Relaxed structures: In2Ga2AlSb5

The Al and Ga atoms of In2Ga2AlSb5 were arranged in different patterns on the sites that they share. All patterns used one cell of 20 atoms with 6 of these sites, and the atoms and the lattice relaxed.

In2Ga2AlSb5 (C222), relaxed in PBEsol (VASP) (doubtful: it relaxed to a cell whose proportions differ from the given one's by over 8%):
{"group": "C222", "cell": {"a": 6.29, "b": 31.452, "c": 6.291}, "sites": [["Al", "4g", 0, 0.2022, 0], ["Ga", "2a", 0, 0, 0], ["Ga", "2c", 0, 0.5, 0.5], ["Ga", "4h", 0, 0.2976, 0.5], ["In", "4g", 0, 0.3991, 0], ["In", "4h", 0, 0.1011, 0.5], ["Sb", "4k", 0.25, 0.25, 0.252], ["Sb", "8l", 0.2481, 0.345, 0.7492], ["Sb", "8l", 0.2495, 0.0471, 0.25]]}

In2Ga2AlSb5 (F222), relaxed in r2SCAN (VASP):
{"group": "F222", "cell": {"a": 6.307, "b": 6.31, "c": 31.577}, "sites": [["Al", "4a", 0, 0, 0], ["Ga", "8g", 0, 0, 0.2027], ["In", "8g", 0, 0, 0.3984], ["Sb", "4d", 0.25, 0.25, 0.75], ["Sb", "8h", 0.25, 0.25, 0.1556], ["Sb", "8h", 0.25, 0.25, 0.5474]]}

In2Ga2AlSb5 (started in F222), relaxed in PBEsol (VASP) (doubtful: it relaxed to a cell whose proportions differ from the given one's by over 8%):
{"group": "I-4m2", "cell": {"a": 4.447, "c": 31.408}, "sites": [["Al", "2a", 0, 0, 0], ["Ga", "4e", 0, 0, 0.2026], ["In", "4e", 0, 0, 0.3984], ["Sb", "2d", 0, 0.5, 0.75], ["Sb", "4f", 0, 0.5, 0.1556], ["Sb", "4f", 0, 0.5, 0.5476]]}
